Computed properties of YTaS4 (C2/c)

This crystal was modelled from YTaO4 (C2/c) by replacing O by S.

VASP relaxed the cell in r2SCAN, with PBE PAW potentials (S, Y_sv, Ta_pv), a 520 eV cutoff, Gaussian smearing of 0.02 eV. That geometry also served for the hybrid HSE06@PBE (GPAW). A copy was also relaxed with PBE (GPAW) and the machine-learned potential SevenNet-l3i5.

Computing times, on virtual CPUs of a shared server
Method | k-points | One run
r2SCAN (VASP) | 5×5×6 | not given
r2SCAN (GPAW) | 5×5×6 | 18 min on 8 CPUs
PBE (GPAW) | 5×5×6 | 4.5 min on 8 CPUs
r2SCAN+rVV10 (VASP) | 5×5×6 | not given
HSE06@PBE (GPAW) | 3×3×3 | 4.4 min on 8 CPUs
SevenNet-l3i5 | n/a | under 1 s on 1 CPU
One run is the wall time to compute the 12-atom cell from scratch, at fixed geometry with those k-points, plus any analysis of its bands, orbitals and charges, which differs between methods.

The HSE06@PBE k-mesh misses a band edge, which was reached by a step of 0.16 eV along the r2SCAN bands. The formation energy's elemental references include the S8 molecule.

The crystal is monoclinic, C2/c (No. 15), with a = 7.894 Å, b = 13.508 Å, c = 6.105 Å, β = 126.8°. Its sites are S 8f (0.252, 0.0345, 0.233), 8f (0.135, 0.2079, 0.630); Y 4e (0, 0.3701, 1/4); Ta 4e (0, 0.0858, 3/4). Y has 8 S at 2.72 to 2.92 Å; Ta has 6 S at 2.31 to 2.62 Å.

At 0 K, SevenNet-l3i5 finds no imaginary vibration in a supercell of 24 atoms.

Property | Method and value
Band gap (eV) | r2SCAN gives 0.84, HSE06@PBE gives 1.49, PBE gives 0.51
Formation energy (eV/atom) | r2SCAN gives −1.581, PBE gives −1.359, SevenNet-l3i5 gives −1.339
Volume per atom (Å³) | r2SCAN gives 21.72, PBE gives 21.82, SevenNet-l3i5 gives 22.02
Bulk modulus (GPa) | SevenNet-l3i5 gives 70
Harmonic-mean electron mass (m_e) | r2SCAN gives 0.499
Harmonic-mean hole mass (m_e) | r2SCAN gives 0.43

In r2SCAN the gap is indirect; the valence edge is mainly S p; the conduction edge is mainly Ta d.